Relaxed structures: SrTiN2

Films of SrTiN2 with (100) faces were cut to different thicknesses. Each has the bulk's composition, and bare surfaces. The in-plane lattice was held at the bulk's, and all atoms relaxed.

SrTiN2 (P4/nmm), relaxed in HSE06:
{"group": "P4/nmm", "origin": 2, "cell": {"a": 3.866, "c": 7.699}, "sites": [["N", "2a", 0.25, 0.75, 0], ["N", "2c", 0.25, 0.25, 0.3224], ["Sr", "2c", 0.25, 0.25, 0.6613], ["Ti", "2c", 0.25, 0.25, 0.087]]}

SrTiN2 (P4/nmm), relaxed in r2SCAN+SOC:
{"group": "P4/nmm", "origin": 2, "cell": {"a": 3.879, "c": 7.706}, "sites": [["N", "2a", 0.25, 0.75, 0], ["N", "2c", 0.25, 0.25, 0.3235], ["Sr", "2c", 0.25, 0.25, 0.6618], ["Ti", "2c", 0.25, 0.25, 0.0867]]}

The (100) surface of SrTiN2 (P4/nmm), 5.8 Å film, relaxed in HSE06:
12
Lattice="3.8656 0 0 0 7.6987 0 0 0 16.8548" pbc="T T F"
N 0 0.047 6.472
Sr 1.933 2.689 6.627
Ti 1.933 6.95 6.551
N 1.933 5.195 6.685
Ti 0 0.629 8.427
N 0 2.501 8.427
Sr 0 5.138 8.427
N 1.933 7.604 8.427
Sr 1.933 2.689 10.227
N 1.933 5.195 10.17
Ti 1.933 6.95 10.303
N 0 0.047 10.383

The (100) surface of SrTiN2 (P4/nmm), 5.8 Å film, relaxed in PBEsol:
12
Lattice="3.8547 0 0 0 7.6462 0 0 0 16.8548" pbc="T T F"
N 0 0.05 6.471
Ti 1.927 6.916 6.545
Sr 1.927 2.667 6.644
N 1.927 5.145 6.706
Ti 0 0.615 8.427
N 0 2.495 8.427
Sr 0 5.117 8.427
N 1.927 7.538 8.427
N 1.927 5.145 10.149
Sr 1.927 2.667 10.211
Ti 1.927 6.916 10.31
N 0 0.05 10.384

The (100) surface of SrTiN2 (P4/nmm), 5.8 Å film, relaxed in r2SCAN:
12
Lattice="3.8793 0 0 0 7.7056 0 0 0 16.8548" pbc="T T F"
N 0 0.054 6.461
Ti 1.94 6.961 6.541
Sr 1.94 2.686 6.618
N 1.94 5.192 6.686
Ti 0 0.629 8.427
N 0 2.508 8.427
Sr 0 5.146 8.427
N 1.94 7.606 8.427
Sr 1.94 2.686 10.236
N 1.94 5.192 10.168
Ti 1.94 6.961 10.314
N 0 0.054 10.394

The (100) surface of SrTiN2 (P4/nmm), 9.6 Å film, relaxed in HSE06:
20
Lattice="3.8656 0 0 0 7.6987 0 0 0 20.7096" pbc="T T F"
N 0 0.005 6.447
Sr 1.933 2.688 6.628
Ti 1.933 6.938 6.566
N 1.933 5.185 6.753
N 0 2.494 8.338
Ti 0 0.652 8.353
Sr 0 5.11 8.437
N 1.933 7.68 8.398
N 0 0.046 10.355
Sr 1.933 2.602 10.355
N 1.933 5.239 10.355
Ti 1.933 7.038 10.355
Sr 0 5.11 12.272
N 1.933 7.68 12.311
Ti 0 0.652 12.357
N 0 2.494 12.372
N 1.933 5.185 13.957
Sr 1.933 2.688 14.082
Ti 1.933 6.938 14.143
N 0 0.005 14.263

The (100) surface of SrTiN2 (P4/nmm), 9.6 Å film, relaxed in PBEsol:
20
Lattice="3.8547 0 0 0 7.6462 0 0 0 20.7096" pbc="T T F"
N 0 0.003 6.448
Ti 1.927 6.899 6.563
Sr 1.927 2.662 6.652
N 1.927 5.132 6.782
Ti 0 0.639 8.361
N 0 2.49 8.351
Sr 0 5.086 8.445
N 1.927 7.624 8.398
N 0 0.054 10.355
Sr 1.927 2.587 10.355
N 1.927 5.192 10.355
Ti 1.927 7.003 10.355
Ti 0 0.639 12.348
Sr 0 5.086 12.264
N 1.927 7.624 12.312
N 0 2.49 12.359
N 1.927 5.132 13.928
Sr 1.927 2.662 14.057
Ti 1.927 6.899 14.146
N 0 0.003 14.261

The (100) surface of SrTiN2 (P4/nmm), 9.6 Å film, relaxed in r2SCAN:
20
Lattice="3.8793 0 0 0 7.7056 0 0 0 20.7096" pbc="T T F"
N 0 0.012 6.427
Ti 1.94 6.949 6.548
Sr 1.94 2.684 6.613
N 1.94 5.181 6.747
Ti 0 0.651 8.348
N 0 2.503 8.337
Sr 0 5.119 8.431
N 1.94 7.684 8.389
N 0 0.046 10.355
Sr 1.94 2.604 10.355
N 1.94 5.235 10.355
Ti 1.94 7.046 10.355
Sr 0 5.119 12.279
N 1.94 7.684 12.321
Ti 0 0.651 12.362
N 0 2.503 12.372
N 1.94 5.181 13.962
Sr 1.94 2.684 14.096
Ti 1.94 6.949 14.162
N 0 0.012 14.282

The (100) surface of SrTiN2 (P4/nmm), 13.5 Å film, relaxed in HSE06:
28
Lattice="3.8656 0 0 0 7.6987 0 0 0 24.5643" pbc="T T F"
N 0 7.683 6.441
Sr 1.933 2.684 6.619
Ti 1.933 6.923 6.568
N 1.933 5.17 6.767
Ti 0 0.646 8.339
N 0 2.487 8.314
Sr 0 5.103 8.445
N 1.933 7.667 8.394
N 0 0.036 10.334
Sr 1.933 2.609 10.365
N 1.933 5.24 10.406
Ti 1.933 7.044 10.359
N 1.933 0.045 12.282
Ti 0 0.687 12.282
N 0 2.503 12.282
Sr 0 5.106 12.282
N 0 0.036 14.23
Sr 1.933 2.609 14.2
N 1.933 5.24 14.159
Ti 1.933 7.044 14.205
Sr 0 5.103 16.119
Ti 0 0.646 16.226
N 1.933 7.667 16.17
N 0 2.487 16.25
N 1.933 5.17 17.797
Sr 1.933 2.684 17.945
Ti 1.933 6.923 17.997
N 0 7.683 18.123

The (100) surface of SrTiN2 (P4/nmm), 13.5 Å film, relaxed in PBEsol:
28
Lattice="3.8547 0 0 0 7.6462 0 0 0 24.5643" pbc="T T F"
N 0 7.627 6.448
Sr 1.927 2.656 6.649
Ti 1.927 6.881 6.57
N 1.927 5.115 6.803
N 0 2.482 8.332
Ti 0 0.633 8.353
N 1.927 7.609 8.399
Sr 0 5.076 8.46
N 0 0.042 10.338
Sr 1.927 2.592 10.373
N 1.927 5.192 10.414
Ti 1.927 7.008 10.363
N 1.927 0.049 12.282
Ti 0 0.678 12.282
N 0 2.506 12.282
Sr 0 5.081 12.282
N 0 0.042 14.227
Sr 1.927 2.592 14.192
N 1.927 5.192 14.15
Ti 1.927 7.008 14.202
Sr 0 5.076 16.104
Ti 0 0.633 16.212
N 0 2.482 16.232
N 1.927 7.609 16.166
N 1.927 5.115 17.762
Sr 1.927 2.656 17.915
Ti 1.927 6.881 17.995
N 0 7.627 18.116

The (100) surface of SrTiN2 (P4/nmm), 13.5 Å film, relaxed in r2SCAN:
28
Lattice="3.8793 0 0 0 7.7056 0 0 0 24.5643" pbc="T T F"
N 0 7.698 6.416
Ti 1.94 6.934 6.542
Sr 1.94 2.68 6.598
N 1.94 5.167 6.755
Ti 0 0.646 8.327
N 0 2.496 8.309
Sr 0 5.111 8.434
N 1.94 7.672 8.378
N 0 0.035 10.327
Sr 1.94 2.609 10.358
N 1.94 5.236 10.399
Ti 1.94 7.052 10.352
N 1.94 0.044 12.282
Ti 0 0.685 12.282
N 0 2.513 12.282
Sr 0 5.114 12.282
N 0 0.035 14.237
Sr 1.94 2.609 14.206
N 1.94 5.236 14.165
Ti 1.94 7.052 14.213
Sr 0 5.111 16.131
Ti 0 0.646 16.237
N 1.94 7.672 16.186
N 0 2.496 16.255
N 1.94 5.167 17.809
Sr 1.94 2.68 17.966
Ti 1.94 6.934 18.023
N 0 7.698 18.149

The (100) surface of SrTiN2 (P4/nmm), 17.3 Å film, relaxed in HSE06:
36
Lattice="3.8656 0 0 0 7.6987 0 0 0 28.4191" pbc="T T F"
N 0 7.672 6.436
Sr 1.933 2.676 6.613
Ti 1.933 6.913 6.564
N 1.933 5.161 6.766
Ti 0 0.639 8.333
N 0 2.479 8.306
Sr 0 5.095 8.443
N 1.933 7.658 8.389
N 0 0.027 10.328
Sr 1.933 2.609 10.359
N 1.933 5.233 10.412
Ti 1.933 7.037 10.356
N 1.933 0.035 12.276
Ti 0 0.688 12.268
N 0 2.503 12.259
Sr 0 5.108 12.287
N 0 0.031 14.21
Sr 1.933 2.621 14.21
N 1.933 5.245 14.21
Ti 1.933 7.056 14.21
N 1.933 0.035 16.143
Sr 0 5.108 16.132
Ti 0 0.688 16.151
N 0 2.503 16.16
N 1.933 5.233 18.007
N 0 0.027 18.091
Sr 1.933 2.609 18.06
Ti 1.933 7.037 18.063
Sr 0 5.095 19.976
N 1.933 7.658 20.03
Ti 0 0.639 20.086
N 0 2.479 20.114
N 1.933 5.161 21.653
Sr 1.933 2.676 21.806
Ti 1.933 6.913 21.855
N 0 7.672 21.983

The (100) surface of SrTiN2 (P4/nmm), 17.3 Å film, relaxed in PBEsol:
36
Lattice="3.8547 0 0 0 7.6462 0 0 0 28.4191" pbc="T T F"
N 0 7.614 6.45
Sr 1.927 2.647 6.647
Ti 1.927 6.87 6.572
N 1.927 5.105 6.808
N 0 2.473 8.329
Ti 0 0.625 8.352
N 1.927 7.6 8.4
Sr 0 5.067 8.463
N 0 0.032 10.336
Sr 1.927 2.591 10.373
N 1.927 5.183 10.427
Ti 1.927 7 10.364
N 1.927 0.037 12.281
Ti 0 0.679 12.273
N 0 2.505 12.265
Sr 0 5.082 12.294
N 0 0.037 14.21
Sr 1.927 2.604 14.21
N 1.927 5.196 14.21
Ti 1.927 7.019 14.21
N 1.927 0.037 16.138
Ti 0 0.679 16.146
Sr 0 5.082 16.126
N 0 2.505 16.155
Sr 1.927 2.591 18.046
N 1.927 5.183 17.992
N 0 0.032 18.083
Ti 1.927 7 18.055
Sr 0 5.067 19.956
N 1.927 7.6 20.02
Ti 0 0.625 20.067
N 0 2.473 20.09
N 1.927 5.105 21.611
Sr 1.927 2.647 21.772
Ti 1.927 6.87 21.847
N 0 7.614 21.969

The (100) surface of SrTiN2 (P4/nmm), 17.3 Å film, relaxed in r2SCAN:
36
Lattice="3.8793 0 0 0 7.7056 0 0 0 28.4191" pbc="T T F"
N 0 7.688 6.403
Ti 1.94 6.925 6.531
Sr 1.94 2.672 6.586
N 1.94 5.158 6.747
Ti 0 0.639 8.314
N 0 2.488 8.293
Sr 0 5.103 8.424
N 1.94 7.663 8.366
N 0 0.027 10.313
Sr 1.94 2.609 10.346
Ti 1.94 7.046 10.342
N 1.94 5.229 10.399
N 1.94 0.034 12.269
Ti 0 0.686 12.261
N 0 2.512 12.253
Sr 0 5.116 12.281
N 0 0.03 14.21
Sr 1.94 2.62 14.21
N 1.94 5.24 14.21
Ti 1.94 7.063 14.21
N 1.94 0.034 16.15
Sr 0 5.116 16.138
Ti 0 0.686 16.158
N 0 2.512 16.166
N 1.94 5.229 18.02
N 0 0.027 18.106
Sr 1.94 2.609 18.073
Ti 1.94 7.046 18.078
Sr 0 5.103 19.995
Ti 0 0.639 20.105
N 0 2.488 20.126
N 1.94 7.663 20.053
N 1.94 5.158 21.672
Sr 1.94 2.672 21.834
Ti 1.94 6.925 21.888
N 0 7.688 22.016

The (100) surface of SrTiN2 (P4/nmm), 17.3 Å film, relaxed in r2SCAN+SOC:
36
Lattice="3.8791 0 0 0 7.706 0 0 0 28.4191" pbc="T T F"
N 0 7.688 6.404
Ti 1.94 6.925 6.532
Sr 1.94 2.672 6.586
N 1.94 5.158 6.747
Ti 0 0.639 8.314
N 0 2.488 8.293
Sr 0 5.104 8.424
N 1.94 7.664 8.366
N 0 0.027 10.313
Sr 1.94 2.609 10.346
Ti 1.94 7.046 10.342
N 1.94 5.229 10.399
N 1.94 0.034 12.269
Ti 0 0.686 12.261
N 0 2.513 12.253
Sr 0 5.116 12.281
N 0 0.03 14.21
Sr 1.94 2.62 14.21
N 1.94 5.241 14.21
Ti 1.94 7.064 14.21
N 1.94 0.034 16.15
Sr 0 5.116 16.138
Ti 0 0.686 16.158
N 0 2.513 16.166
N 1.94 5.229 18.02
N 0 0.027 18.106
Sr 1.94 2.609 18.073
Ti 1.94 7.046 18.077
Sr 0 5.104 19.995
Ti 0 0.639 20.105
N 0 2.488 20.126
N 1.94 7.664 20.053
N 1.94 5.158 21.672
Sr 1.94 2.672 21.833
Ti 1.94 6.925 21.888
N 0 7.688 22.016
